TiMoNiSi3 (Amm2)

The starting structure is that of TiSi2 (Cmcm), with 1/4 of the Si replaced by Ni and 1/2 of the Ti replaced by Mo in one ordered arrangement.

Method
The geometry is from PBEsol (VASP, 450 eV cutoff) under symmetry constraints. Values from the machine-learned potential MACE-MPA-0 and r2SCAN (VASP) follow a separate relaxation.

Computing times, on virtual CPUs of a shared Intel Xeon server
Method | k-points | One run
PBEsol (VASP) | 9×10×9 | not given
OFR2 (VASP) | 9×10×9 | not given
r2SCAN (VASP) | 9×10×9 | not given
r2SCAN (GPAW) | 9×10×9 | 4.4 min on 8 CPUs
MACE-MPA-0 | n/a | under 1 s on 1 CPU
One run is the wall time to compute the 6-atom cell from scratch, at fixed geometry with those k-points, plus any analysis of its bands, orbitals and charges, which differs between methods.

The properties listed below are for a state with no moment on Ni. The density of states is a broadened average over interpolated bands, and can be 20% or more from the value at the Fermi level itself.

Properties
Method | Formation energy (eV/atom) | Volume per atom (Å³) | Bulk modulus (GPa) | Density of states at E_F (states/eV per atom)
PBEsol | −0.450 | 13.40 | n/a | 0.73
MACE-MPA-0 | −0.379 | 13.51 | 106 | n/a
r2SCAN | −0.351 | 13.62 | n/a | 0.65

It has no band gap in PBEsol, and the states at the Fermi level are mainly Ti d, Ni d and Mo d.

Stability
At 0 K, MACE-MPA-0 finds it unstable, with imaginary vibration in a supercell of 24 atoms (down to 55i cm⁻¹).

Structure
data_TiMoNiSi3
_symmetry_space_group_name_H-M 'Amm2'
_symmetry_Int_Tables_number 38
_cell_length_a 3.407
_cell_length_b 3.617
_cell_length_c 13.048
_cell_angle_alpha 90
_cell_angle_beta 90
_cell_angle_gamma 90
loop_
_atom_site_label
_atom_site_fract_x
_atom_site_fract_y
_atom_site_fract_z
Si1 0 0 0.4501
Si2 0.5 0 0.247
Si3 0 0 0.7427
Ti1 0 0 0.0985
Ni1 0.5 0 0.5641
Mo1 0.5 0 0.8976